Relaxed structures: Hf3Co2Si3

In Hf3Co2Si3, a fraction x of the Co atoms was replaced by Ni. Every composition used one cell of 16 atoms with 4 of these sites, and the atoms and the lattice relaxed.

Hf6Co3NiSi6 (Cm), relaxed in PBEsol:
{"group": "Cm", "cell": {"a": 9.826, "b": 3.793, "c": 12.701, "beta": 90.32}, "sites": [["Co", "2a", 0.2214, 0, 0.0806], ["Co", "2a", 0.2786, 0.5, 0.9198], ["Co", "2a", 0.2809, 0.5, 0.5867], ["Hf", "2a", 0.0747, 0, 0.6179], ["Hf", "2a", 0.075, 0, 0.884], ["Hf", "2a", 0.1351, 0.5, 0.2495], ["Hf", "2a", 0.3645, 0, 0.7491], ["Hf", "2a", 0.4258, 0.5, 0.1163], ["Hf", "2a", 0.4259, 0.5, 0.3826], ["Ni", "2a", 0.2187, 0, 0.4132], ["Si", "2a", 0.11, 0.5, 0.46], ["Si", "2a", 0.1107, 0.5, 0.0426], ["Si", "2a", 0.164, 0.5, 0.7516], ["Si", "2a", 0.3371, 0, 0.2477], ["Si", "2a", 0.3885, 0, 0.5413], ["Si", "2a", 0.389, 0, 0.9571]]}

Hf6Co3NiSi6 (Cm), relaxed in r2SCAN+rVV10:
{"group": "Cm", "cell": {"a": 9.852, "b": 3.797, "c": 12.719, "beta": 90.29}, "sites": [["Co", "2a", 0.2215, 0, 0.0793], ["Co", "2a", 0.2789, 0.5, 0.921], ["Co", "2a", 0.2807, 0.5, 0.5849], ["Hf", "2a", 0.075, 0, 0.618], ["Hf", "2a", 0.0756, 0, 0.8839], ["Hf", "2a", 0.1343, 0.5, 0.2495], ["Hf", "2a", 0.3652, 0, 0.7492], ["Hf", "2a", 0.4254, 0.5, 0.1165], ["Hf", "2a", 0.4255, 0.5, 0.3825], ["Ni", "2a", 0.2188, 0, 0.4148], ["Si", "2a", 0.1093, 0.5, 0.4598], ["Si", "2a", 0.1106, 0.5, 0.0428], ["Si", "2a", 0.1653, 0.5, 0.7513], ["Si", "2a", 0.3355, 0, 0.2478], ["Si", "2a", 0.389, 0, 0.5416], ["Si", "2a", 0.3893, 0, 0.957]]}

Hf3CoNiSi3 (Cmc21), relaxed in PBEsol:
{"group": "Cmc2_1", "cell": {"a": 3.795, "b": 9.826, "c": 12.716}, "sites": [["Co", "4a", 0, 0.2207, 0.9156], ["Hf", "4a", 0, 0.0732, 0.382], ["Hf", "4a", 0, 0.074, 0.117], ["Hf", "4a", 0, 0.365, 0.2511], ["Ni", "4a", 0, 0.2191, 0.585], ["Si", "4a", 0, 0.337, 0.7508], ["Si", "4a", 0, 0.3883, 0.4578], ["Si", "4a", 0, 0.3907, 0.0406]]}

Hf3CoNiSi3 (Cmc21), relaxed in r2SCAN+rVV10:
{"group": "Cmc2_1", "cell": {"a": 3.798, "b": 9.856, "c": 12.735}, "sites": [["Co", "4a", 0, 0.2209, 0.9171], ["Hf", "4a", 0, 0.0736, 0.382], ["Hf", "4a", 0, 0.0744, 0.117], ["Hf", "4a", 0, 0.3657, 0.251], ["Ni", "4a", 0, 0.2192, 0.5836], ["Si", "4a", 0, 0.3355, 0.7509], ["Si", "4a", 0, 0.3887, 0.4575], ["Si", "4a", 0, 0.3913, 0.0408]]}

Hf6CoNi3Si6 (Cm), relaxed in r2SCAN:
{"group": "Cm", "cell": {"a": 9.867, "b": 3.812, "c": 12.789, "beta": 90.21}, "sites": [["Co", "2a", 0.2216, 0, 0.5811], ["Hf", "2a", 0.0727, 0, 0.1186], ["Hf", "2a", 0.0737, 0, 0.3834], ["Hf", "2a", 0.1339, 0.5, 0.7494], ["Hf", "2a", 0.366, 0, 0.25], ["Hf", "2a", 0.4261, 0.5, 0.8815], ["Hf", "2a", 0.4266, 0.5, 0.6177], ["Ni", "2a", 0.2188, 0, 0.913], ["Ni", "2a", 0.28, 0.5, 0.4174], ["Ni", "2a", 0.2801, 0.5, 0.0868], ["Si", "2a", 0.11, 0.5, 0.9592], ["Si", "2a", 0.1115, 0.5, 0.5432], ["Si", "2a", 0.1633, 0.5, 0.2512], ["Si", "2a", 0.335, 0, 0.7478], ["Si", "2a", 0.389, 0, 0.0408], ["Si", "2a", 0.3915, 0, 0.4589]]}

Hf6CoNi3Si6 (Cm), relaxed in r2SCAN+rVV10:
{"group": "Cm", "cell": {"a": 9.836, "b": 3.803, "c": 12.765, "beta": 90.21}, "sites": [["Co", "2a", 0.2215, 0, 0.5815], ["Hf", "2a", 0.0728, 0, 0.1185], ["Hf", "2a", 0.0737, 0, 0.3834], ["Hf", "2a", 0.134, 0.5, 0.7493], ["Hf", "2a", 0.3661, 0, 0.2499], ["Hf", "2a", 0.426, 0.5, 0.8816], ["Hf", "2a", 0.4265, 0.5, 0.6176], ["Ni", "2a", 0.2187, 0, 0.9126], ["Ni", "2a", 0.2801, 0.5, 0.4172], ["Ni", "2a", 0.2803, 0.5, 0.0872], ["Si", "2a", 0.1101, 0.5, 0.9592], ["Si", "2a", 0.1115, 0.5, 0.5432], ["Si", "2a", 0.163, 0.5, 0.2512], ["Si", "2a", 0.3354, 0, 0.7478], ["Si", "2a", 0.3889, 0, 0.0408], ["Si", "2a", 0.3914, 0, 0.4589]]}

Hf3Ni2Si3 (Cmcm), relaxed in r2SCAN:
{"group": "Cmcm", "cell": {"a": 3.823, "b": 9.809, "c": 12.85}, "sites": [["Hf", "4c", 0, 0.3663, 0.25], ["Hf", "8f", 0, 0.0733, 0.1178], ["Ni", "8f", 0, 0.2189, 0.5879], ["Si", "4c", 0, 0.3385, 0.75], ["Si", "8f", 0, 0.3883, 0.0408]]}

Hf3Ni2Si3 (Cmcm), relaxed in r2SCAN+rVV10:
{"group": "Cmcm", "cell": {"a": 3.815, "b": 9.779, "c": 12.822}, "sites": [["Hf", "4c", 0, 0.3663, 0.25], ["Hf", "8f", 0, 0.0734, 0.1178], ["Ni", "8f", 0, 0.2188, 0.5881], ["Si", "4c", 0, 0.3388, 0.75], ["Si", "8f", 0, 0.3882, 0.0407]]}
